Computed properties of NaSr2AcSe4 (P2/m)

NaSr2AcSe4 was modelled from NaSr2AcTe4 (P2/m) by replacing Te by Se.

How was it computed?
HSE06: hybrid DFT (our DFT code), gave the structure
r2SCAN: meta-GGA DFT (our DFT code), relaxed for itself
MACE-MPA-0: machine-learned potential, relaxed for itself

Computing times, on virtual CPUs of a shared AMD EPYC server
Method | k-points | One run
HSE06 (our DFT code) | 2×4×2 | 55 s on 2 CPUs
r2SCAN (our DFT code) | 4×6×4 | 97 s on 1 CPU
MS-B86bl (VASP) | 4×6×4 | not given
mBJ (VASP) | 4×6×4 | not given
DSH (our DFT code) | 2×3×2 | 2 min on 1 CPU
MACE-MPA-0 | n/a | under 1 s on 1 CPU
One run is the wall time to compute the 8-atom cell from scratch, at fixed geometry with those k-points, plus any analysis of its bands, orbitals and charges, which differs between methods. One run of DSH (our DFT code) leaves out the run for its permittivity. Semilocal runs correct the energies, forces and stresses of HSE06 (our DFT code) for a coarse k-mesh, and a single run's time leaves them out.

Spin-orbit coupling is left out of the properties listed below, though the crystal holds Ac. The HSE06 k-mesh is coarse, which can put its gap about 0.05 eV off.

What does the calculation predict?
Band gap (eV): HSE06 gives 2.47, r2SCAN gives 2.05
Formation energy (eV/atom): HSE06 gives −2.080, r2SCAN gives −2.178, MACE-MPA-0 gives −1.892
Volume per atom (Å³): HSE06 gives 30.66, r2SCAN gives 30.73, MACE-MPA-0 gives 31.03
Bulk modulus (GPa): MACE-MPA-0 gives 40
Harmonic-mean electron mass (m_e): r2SCAN gives 0.457
Harmonic-mean hole mass (m_e): r2SCAN gives 0.75

In HSE06 the gap is direct. LDA in the program VASP disagrees on the band gap, giving 1.39 eV. The hybrid DSH in our DFT code disagrees on the band gap, giving 3.09 eV.

What is known of its stability?
At 0 K, HSE06 finds no imaginary vibration at the zone centre.

Where are the atoms?
The crystal is monoclinic (P2/m). Its primitive cell in extended XYZ format, in Å:
8
Lattice="7.5819 0 0.0016 0 4.4629 0 -2.4673 0 7.2474" pbc="T T T"
Na 0 0 0
Sr -1.234 2.231 3.624
Sr 2.557 0 3.624
Se 0.045 0 5.463
Se 5.069 0 1.786
Se 1.317 2.231 1.828
Se 3.798 2.231 5.421
Ac 3.791 2.231 0.001

Na has 6 Se at 3.08 to 3.17 Å; Sr has 6 Se at 3.11 to 3.16 Å; Ac has 6 Se at 3.08 to 3.13 Å.